Relaxed structures: TiTa

Films of TiTa with (010) faces were cut to different thicknesses. Each has the bulk's composition, and bare surfaces. Indices refer to the conventional cell of the ordered crystal (Cmmm). On the cubic axes of the simpler crystal in which Ti and Ta aren't told apart, (010) is of the type {110}. The in-plane lattice was held at the bulk's, and all atoms relaxed.

The (010) surface of TiTa (Cmmm), 4.6 Å film, relaxed in PBE (Quantum ESPRESSO):
4
Lattice="4.6459 0 0 0 3.2761 0 0 0 15.3213" pbc="T T F"
Ti 2.323 0 6.616
Ta 0 1.638 6.629
Ta 0 0 8.692
Ti 2.323 1.638 8.705

The (010) surface of TiTa (Cmmm), 9.3 Å film, relaxed in PBE (Quantum ESPRESSO):
8
Lattice="4.6459 0 0 0 3.2761 0 0 0 19.9638" pbc="T T F"
Ti 2.323 0 6.571
Ta 0 1.638 6.634
Ta 0 0 8.817
Ti 2.323 1.638 8.768
Ta 0 1.638 11.147
Ti 2.323 0 11.196
Ta 0 0 13.33
Ti 2.323 1.638 13.393

The (010) surface of TiTa (Cmmm), 13.9 Å film, relaxed in PBE (Quantum ESPRESSO):
12
Lattice="4.6459 0 0 0 3.2761 0 0 0 24.6064" pbc="T T F"
Ti 2.323 0 6.546
Ta 0 1.638 6.675
Ti 2.323 1.638 8.724
Ta 0 0 8.853
Ti 2.323 0 11.139
Ta 0 1.638 11.161
Ta 0 0 13.446
Ti 2.323 1.638 13.467
Ta 0 1.638 15.754
Ti 2.323 0 15.882
Ta 0 0 17.932
Ti 2.323 1.638 18.061

The (010) surface of TiTa (Cmmm), 18.6 Å film, relaxed in PBE (Quantum ESPRESSO):
16
Lattice="4.6459 0 0 0 3.2761 0 0 0 29.2489" pbc="T T F"
Ti 2.323 0 6.545
Ta 0 1.638 6.677
Ti 2.323 1.638 8.721
Ta 0 0 8.858
Ti 2.323 0 11.122
Ta 0 1.638 11.18
Ti 2.323 1.638 13.444
Ta 0 0 13.473
Ti 2.323 0 15.805
Ta 0 1.638 15.776
Ta 0 0 18.069
Ti 2.323 1.638 18.127
Ta 0 1.638 20.391
Ti 2.323 0 20.528
Ta 0 0 22.572
Ti 2.323 1.638 22.704
